Relaxed structures: Ge8S3Te5

One point defect at a time was put into Ge8S3Te5: S-on-Ge antisite (site 3 of 5); Te vacancy (site 3 of 3); Li interstitial. The perfect cell has 32 atoms. Its lattice was held, and the atoms relaxed.

Ge8S3Te5 (Cm), relaxed in PBEsol (GPAW):
{"group": "Cm", "cell": {"a": 11.521, "b": 15.904, "c": 4.152, "beta": 90.66}, "sites": [["Ge", "2a", 0.1046, 0, 0.5032], ["Ge", "2a", 0.116, 0.5, 0.4563], ["Ge", "4b", 0.1151, 0.2646, 0.4776], ["Ge", "4b", 0.3749, 0.3876, 0.9865], ["Ge", "4b", 0.389, 0.1274, 0.0103], ["S", "2a", 0.3841, 0.5, 0.5666], ["S", "4b", 0.1079, 0.381, 0.0676], ["Te", "2a", 0.3698, 0, 0.547], ["Te", "4b", 0.1187, 0.1309, 0.0435], ["Te", "4b", 0.365, 0.2569, 0.546]]}

A neutral S-on-Ge antisite (site 3 of 5) in Ge8S3Te5 (Cm), 32-atom cell, relaxed in PBEsol (GPAW):
32
Lattice="-0.3322 0 8.2973 5.7581 -7.9519 0.1646 5.7581 7.9519 0.1646" pbc="T T T"
Te 7.243 -5.792 0.247
Te 7.243 5.792 0.247
Ge 4.612 -1.993 0.282
Ge 4.612 1.993 0.282
S 7.11 -1.835 0.637
S 7.11 1.835 0.637
S 0.837 0 1.261
Ge 7.106 -3.723 2.205
Ge 7.106 3.723 2.205
Te 4.148 -4.111 2.411
Te 4.086 0 2.435
Ge 7.008 0 2.382
Te 4.148 4.111 2.411
S 9.568 0 2.946
Ge 4.237 -2.021 4.326
Ge 4.237 2.021 4.326
Te 6.913 -5.933 4.406
Te 6.913 5.933 4.406
Ge 9.769 -1.791 4.512
Ge 9.769 1.791 4.512
S 6.829 -1.918 4.638
S 6.829 1.918 4.638
Ge 0.987 0 6.147
Ge 6.798 -3.884 6.209
Ge 6.798 3.884 6.209
Ge 6.874 0 6.272
Te 3.951 -4.052 6.616
Te 4.078 0 6.598
Te 3.951 4.052 6.616
S 9.985 0 6.708
Ge 9.868 -1.75 8.548
Ge 9.868 1.75 8.548

A neutral Te vacancy (site 3 of 3) in Ge8S3Te5 (Cm), 32-atom cell, relaxed in PBEsol (GPAW):
31
Lattice="-0.3322 0 8.2973 5.7581 -7.9519 0.1646 5.7581 7.9519 0.1646" pbc="T T T"
Ge 4.483 -2.033 0.216
Ge 4.483 2.033 0.216
Te 7.052 -5.863 0.347
Te 7.052 5.863 0.347
S 6.911 -1.863 0.585
S 6.911 1.863 0.585
Ge 1.111 0 2.12
Ge 6.992 -3.757 2.179
Ge 6.992 3.757 2.179
Te 4.103 -4.014 2.394
Ge 6.802 0 2.387
Te 4.103 4.014 2.394
S 10.258 0 2.632
Ge 4.542 -1.54 4.04
Ge 4.542 1.54 4.04
Ge 9.996 -1.81 4.38
Ge 9.996 1.81 4.38
Te 6.98 -5.847 4.544
Te 6.98 5.847 4.544
S 6.862 -1.865 4.633
S 6.862 1.865 4.633
Ge 0.92 0 6.254
Ge 6.928 0 6.294
Ge 6.769 -3.784 6.374
Ge 6.769 3.784 6.374
Te 3.921 -3.986 6.517
Te 3.998 0 6.484
Te 3.921 3.986 6.517
S 9.83 0 6.775
Ge 9.688 -1.884 8.536
Ge 9.688 1.884 8.536

A neutral Li interstitial in Ge8S3Te5 (Cm), 32-atom cell, relaxed in PBEsol (GPAW):
33
Lattice="-0.3322 0 8.2973 5.7581 -7.9519 0.1646 5.7581 7.9519 0.1646" pbc="T T T"
Ge 4.105 -2.139 0.136
Te 7.049 -5.826 0.276
Ge 9.759 -1.736 0.316
Te 7.098 5.894 0.275
S 7.294 -1.877 0.596
Ge 7.045 3.705 2.022
Ge 1.284 -0.129 2.144
Ge 7.045 -3.796 2.203
Te 4.126 -4.084 2.252
Te 4.093 0.069 2.326
Te 4.144 4.148 2.253
Ge 7.312 -0.154 2.518
S 9.793 0.03 2.622
Ge 4.026 -2.081 4.226
S 7.097 -1.77 4.347
Ge 4.012 2.085 4.291
Ge 9.698 -1.802 4.382
Ge 9.628 1.774 4.45
Te 6.955 5.859 4.408
Te 6.925 -5.809 4.455
S 7.022 1.871 4.583
Ge 1.03 -0.039 6.14
Ge 7.075 -0.04 6.083
Te 3.942 -4.069 6.444
Te 3.827 0.042 6.36
Ge 6.868 3.599 6.412
Ge 6.86 -3.922 6.481
S 9.546 0.064 6.5
Te 3.947 4.189 6.471
Li 5.631 0.033 8.399
Ge 9.391 1.716 8.443
Ge 3.722 2.129 8.371
S 6.899 2.065 8.464
